Relaxed structures: CaSO4

In CaSO4, one S atom in 4 was replaced by V, Se or Te. All runs used one cell of 24 atoms, in which the atoms and the lattice relaxed.

CaSO4 (P21/c), relaxed in HSE06:
{"group": "P2_1/c", "cell": {"a": 6.386, "b": 6.929, "c": 8.119, "beta": 126.21}, "sites": [["Ca", "4e", 0.1902, 0.1542, 0.2836], ["O", "4e", 0.1312, 0.6703, 0.6206], ["O", "4e", 0.1919, 0.5104, 0.2472], ["O", "4e", 0.333, 0.5987, 0.0353], ["O", "4e", 0.4277, 0.2082, 0.1274], ["S", "4e", 0.308, 0.6607, 0.1964]]}

CaSO4 (P21/c), relaxed in PBEsol:
{"group": "P2_1/c", "cell": {"a": 6.335, "b": 6.882, "c": 8.069, "beta": 126.34}, "sites": [["Ca", "4e", 0.187, 0.1547, 0.2819], ["O", "4e", 0.1289, 0.6671, 0.6196], ["O", "4e", 0.1916, 0.5085, 0.2479], ["O", "4e", 0.3347, 0.5999, 0.0322], ["O", "4e", 0.4204, 0.2091, 0.1243], ["S", "4e", 0.3097, 0.6615, 0.1965]]}

CaSO4 (P21/c), relaxed in r2SCAN:
{"group": "P2_1/c", "cell": {"a": 6.357, "b": 6.893, "c": 8.092, "beta": 126.53}, "sites": [["Ca", "4e", 0.1847, 0.1555, 0.281], ["O", "4e", 0.1306, 0.6678, 0.6205], ["O", "4e", 0.1944, 0.5096, 0.248], ["O", "4e", 0.3329, 0.6011, 0.0324], ["O", "4e", 0.4214, 0.2096, 0.1253], ["S", "4e", 0.3104, 0.662, 0.1965]]}

V substituting for S in CaSO4 (P21/c), 1 in 4, spin-polarized, relaxed in HSE06:
24
Lattice="-6.5124 0.0535 -0.0422 -1.6561 0.049 -6.6396 0.0583 -6.9467 0.0385" pbc="T T T"
O -6.03 -2.769 -6.419
O -1.536 -1.048 -5.921
O -5.926 -5.486 -5.842
V -7.148 -2.256 -5.324
Ca -3.872 -2.337 -5.247
O -4.051 -6.759 -4.96
O -1.701 -3.507 -4.872
Ca -1.76 -5.871 -4.731
S -5.127 -5.803 -4.656
O -4.517 -4.598 -4.052
O -6.039 -1.819 -3.918
O -6.094 -6.383 -3.688
O -2.099 -0.687 -3.128
O -3.674 -2.369 -2.512
O -1.813 -4.922 -2.435
S -3.026 -1.124 -2.062
Ca -6.437 -0.882 -1.757
O -4.07 -0.111 -1.806
O -6.566 -3.363 -1.697
Ca -4.128 -4.496 -1.423
S -0.973 -4.511 -1.305
O -6.631 -5.576 -0.863
O -2.193 -1.329 -0.868
O -1.911 -4.126 -0.235

V substituting for S in CaSO4 (P21/c), 1 in 4, spin-polarized, relaxed in PBEsol:
24
Lattice="-6.4744 0.0387 0.0047 -1.5997 0.0185 -6.4921 0.0419 -6.9599 0.0088" pbc="T T T"
O -5.932 -2.84 -6.319
O -1.45 -1.044 -5.801
O -5.886 -5.505 -5.722
V -7.052 -2.333 -5.177
Ca -3.912 -2.404 -5.045
O -4.045 -6.845 -4.816
O -1.735 -3.585 -4.79
Ca -1.74 -5.943 -4.702
S -5.082 -5.824 -4.519
O -4.385 -4.62 -3.967
O -6.05 -1.961 -3.837
O -6.064 -6.296 -3.505
O -2.009 -0.64 -3.016
O -1.82 -4.872 -2.462
O -3.635 -2.346 -2.496
S -2.969 -1.114 -1.979
Ca -6.348 -0.939 -1.736
O -4.017 -0.094 -1.697
O -6.48 -3.409 -1.613
Ca -4.116 -4.494 -1.433
S -0.969 -4.532 -1.294
O -6.628 -5.654 -0.819
O -2.142 -1.388 -0.78
O -1.922 -4.151 -0.22

V substituting for S in CaSO4 (P21/c), 1 in 4, spin-polarized, relaxed in r2SCAN:
24
Lattice="-6.4774 0.049 -0.0326 -1.6378 0.057 -6.5853 0.0533 -6.9175 0.0478" pbc="T T T"
O -5.978 -2.755 -6.369
O -1.528 -1.021 -5.874
O -5.917 -5.464 -5.792
Ca -3.84 -2.306 -5.172
V -7.086 -2.232 -5.246
O -4.019 -6.718 -4.913
O -1.692 -3.489 -4.795
Ca -1.755 -5.834 -4.707
S -5.101 -5.764 -4.608
O -4.5 -4.547 -4.006
O -5.972 -1.779 -3.885
O -6.062 -6.341 -3.617
O -2.067 -0.703 -3.121
O -3.663 -2.37 -2.488
O -1.826 -4.922 -2.416
S -2.998 -1.123 -2.043
O -4.039 -0.096 -1.792
O -6.537 -3.356 -1.682
Ca -6.379 -0.909 -1.732
Ca -4.133 -4.485 -1.414
S -0.98 -4.504 -1.286
O -6.589 -5.571 -0.833
O -2.165 -1.328 -0.844
O -1.915 -4.122 -0.206

Se substituting for S in CaSO4 (P21/c), 1 in 4, relaxed in HSE06:
24
Lattice="-6.4851 0.0028 -0.0043 -1.6111 0.0227 -6.5713 0.0031 -6.9846 0.0232" pbc="T T T"
O -5.999 -2.791 -6.408
O -1.434 -1.081 -5.825
O -5.94 -5.498 -5.717
Se -7.059 -2.356 -5.251
Ca -3.896 -2.394 -5.155
O -4.123 -6.888 -4.891
O -1.695 -3.485 -4.883
Ca -1.786 -5.898 -4.674
S -5.106 -5.844 -4.559
O -4.338 -4.68 -4.047
O -6.084 -2.021 -3.994
O -6.052 -6.274 -3.512
O -2.056 -0.685 -3.08
O -3.701 -2.333 -2.519
O -1.861 -4.947 -2.423
S -2.99 -1.135 -2.024
Ca -6.368 -0.998 -1.837
O -4.003 -0.108 -1.715
O -6.534 -3.552 -1.571
Ca -4.158 -4.57 -1.443
S -1.036 -4.602 -1.259
O -2.147 -1.422 -0.858
O -0.274 -5.774 -0.754
O -1.993 -4.177 -0.223

Se substituting for S in CaSO4 (P21/c), 1 in 4, relaxed in PBEsol:
24
Lattice="-6.4299 0.0051 0.0065 -1.5865 0.0223 -6.5235 0.0055 -6.9349 0.0222" pbc="T T T"
O -5.91 -2.753 -6.38
O -1.434 -1.054 -5.792
O -5.911 -5.449 -5.687
Se -6.981 -2.333 -5.2
Ca -3.838 -2.366 -5.108
O -4.068 -6.847 -4.859
O -1.684 -3.475 -4.831
Ca -1.77 -5.856 -4.647
S -5.061 -5.793 -4.521
O -4.281 -4.619 -4.008
O -5.98 -2.002 -3.938
O -6.015 -6.22 -3.46
O -2.006 -0.694 -3.075
O -3.675 -2.342 -2.499
O -1.872 -4.924 -2.42
S -2.953 -1.133 -2.005
Ca -6.3 -0.998 -1.804
O -3.973 -0.092 -1.699
O -6.47 -3.507 -1.556
Ca -4.136 -4.545 -1.435
S -1.033 -4.574 -1.249
O -2.097 -1.414 -0.829
O -0.252 -5.751 -0.742
O -2 -4.154 -0.2

Se substituting for S in CaSO4 (P21/c), 1 in 4, relaxed in r2SCAN:
24
Lattice="-6.4478 0.0045 0.0147 -1.5826 0.0213 -6.5309 0.0049 -6.943 0.0213" pbc="T T T"
O -5.935 -2.755 -6.379
O -1.419 -1.06 -5.79
O -5.918 -5.457 -5.682
Se -6.989 -2.334 -5.199
Ca -3.835 -2.367 -5.106
O -4.09 -6.852 -4.862
O -1.662 -3.471 -4.836
Ca -1.782 -5.857 -4.656
S -5.073 -5.799 -4.523
O -4.29 -4.632 -4.021
O -5.997 -2 -3.944
O -6.014 -6.218 -3.459
O -2.02 -0.703 -3.072
O -3.677 -2.341 -2.489
O -1.874 -4.933 -2.414
S -2.955 -1.138 -2.002
Ca -6.304 -1.007 -1.795
O -3.967 -0.1 -1.695
O -6.506 -3.515 -1.557
Ca -4.161 -4.558 -1.436
S -1.039 -4.58 -1.252
O -0.254 -5.748 -0.753
O -2.105 -1.418 -0.833
O -1.993 -4.167 -0.201

Te substituting for S in CaSO4 (P21/c), 1 in 4, relaxed in HSE06:
24
Lattice="-6.6449 -0.0083 -0.0084 -1.6549 0.0857 -6.5641 -0.0089 -7.0563 0.0926" pbc="T T T"
O -6.043 -2.756 -6.429
O -1.525 -0.929 -5.869
O -6.097 -5.453 -5.647
Te -7.262 -2.339 -5.174
Ca -4.022 -2.371 -5.129
O -4.328 -6.939 -4.865
O -1.902 -3.536 -4.811
Ca -1.921 -5.91 -4.615
S -5.287 -5.883 -4.496
O -4.487 -4.761 -3.935
O -6.13 -2.053 -3.807
O -6.255 -6.338 -3.481
O -2.109 -0.698 -3.148
O -3.696 -2.379 -2.543
O -1.851 -4.977 -2.373
S -3.03 -1.153 -2.066
Ca -6.542 -0.906 -1.796
O -4.057 -0.133 -1.78
Ca -4.174 -4.576 -1.425
O -6.708 -3.593 -1.442
S -1.064 -4.631 -1.18
O -2.171 -1.401 -0.904
O -0.335 -5.814 -0.654
O -2.066 -4.21 -0.183

Te substituting for S in CaSO4 (P21/c), 1 in 4, relaxed in PBEsol:
24
Lattice="-6.5739 -0.0076 -0.0083 -1.6372 0.0834 -6.5341 -0.0082 -6.9927 0.0905" pbc="T T T"
O -5.962 -2.697 -6.429
O -1.546 -0.903 -5.85
O -6.068 -5.383 -5.632
Te -7.181 -2.309 -5.135
Ca -3.967 -2.333 -5.116
O -4.267 -6.882 -4.863
O -1.907 -3.519 -4.771
Ca -1.911 -5.856 -4.596
S -5.239 -5.822 -4.478
O -4.429 -4.694 -3.907
O -6.004 -2.047 -3.775
O -6.216 -6.29 -3.455
O -2.051 -0.718 -3.155
O -3.669 -2.391 -2.527
O -1.861 -4.945 -2.372
S -2.99 -1.155 -2.057
Ca -6.453 -0.923 -1.779
O -4.019 -0.114 -1.784
Ca -4.153 -4.547 -1.412
O -6.634 -3.527 -1.445
S -1.055 -4.591 -1.177
O -2.121 -1.391 -0.882
O -0.29 -5.772 -0.659
O -2.066 -4.189 -0.159

Te substituting for S in CaSO4 (P21/c), 1 in 4, relaxed in r2SCAN:
24
Lattice="-6.5928 -0.0038 0.0033 -1.6304 0.0768 -6.5471 -0.0043 -6.9988 0.0825" pbc="T T T"
O -5.98 -2.713 -6.434
O -1.527 -0.917 -5.85
O -6.069 -5.404 -5.641
Te -7.18 -2.314 -5.143
Ca -3.957 -2.344 -5.119
O -4.28 -6.887 -4.866
O -1.876 -3.522 -4.782
Ca -1.919 -5.863 -4.614
S -5.243 -5.827 -4.49
O -4.433 -4.698 -3.94
O -6.019 -2.036 -3.787
O -6.205 -6.276 -3.457
O -2.065 -0.718 -3.142
O -3.662 -2.392 -2.517
O -1.862 -4.955 -2.373
S -2.993 -1.158 -2.05
Ca -6.463 -0.925 -1.77
O -4.024 -0.127 -1.777
O -6.675 -3.522 -1.456
Ca -4.179 -4.563 -1.419
S -1.059 -4.594 -1.19
O -2.134 -1.388 -0.877
O -0.28 -5.76 -0.68
O -2.055 -4.203 -0.166
